Tetragonal CsRbBa2Cl6 from first principles

CsRbBa2Cl6 was built from CsRbPb2Br6 (P4/mmm; itself made from CsPbI3 by substitution) by replacing Br by Cl, then replacing Pb by Ba.

How was it computed?
PBEsol: plane-wave DFT (Quantum ESPRESSO), gave the structure
PBE0@PBE: hybrid DFT (GPAW), at the PBEsol geometry
PET-OMAD-S+D3(BJ): machine-learned potential, relaxed for itself

Computing times, on virtual CPUs of a shared server
Method | k-points | One run
PBEsol (Quantum ESPRESSO) | 5×5×3 | 3.2 min on 4 CPUs
r2SCAN (VASP) | 5×5×3 | not given
PBE0@PBE (GPAW) | 3×3×2 | not given
PET-OMAD-S+D3(BJ) | n/a | under 1 s on 1 CPU
One run is the wall time to compute the 10-atom cell from scratch, at fixed geometry with those k-points, plus any analysis of its bands, orbitals and charges, which differs between methods.

A machine-learned potential finds that this structure, once disturbed, distorts and gains at least 69 meV per atom.

Where are the atoms?
The crystal is tetragonal (P4/mmm). Its primitive cell in extended XYZ format, in Å:
10
Lattice="5.9252 0 0 0 5.9252 0 0 0 11.8508" pbc="T T T"
Cl 0 2.963 8.905
Cl 2.963 0 8.905
Cl 0 0 0
Cl 0 2.963 2.946
Cl 2.963 0 2.946
Cl 0 0 5.925
Rb 2.963 2.963 0
Cs 2.963 2.963 5.925
Ba 0 0 8.892
Ba 0 0 2.959

Ba has 6 Cl at 2.96 to 2.97 Å.

What does the calculation predict?
Property | PBEsol | PBE0@PBE | PET-OMAD-S+D3(BJ)
Band gap (eV) | 4.52 | 6.62 | n/a
Formation energy (eV/atom) | −2.268 | n/a | −2.317
Volume per atom (Å³) | 41.61 | n/a | 40.18
Harmonic-mean electron mass (m_e) | 0.475 | n/a | n/a

In PBEsol the gap is nearly direct; the valence edge is mainly Cl p; the conduction edge is mainly Cl s and Rb s. Local-orbital PBE in the program CP2K disagrees on the volume per atom, giving 44.79 Å³.

What is known of its stability?
At 0 K, PET-OMAD-S+D3(BJ) finds it unstable, with imaginary vibration at the zone centre (down to 50i cm⁻¹).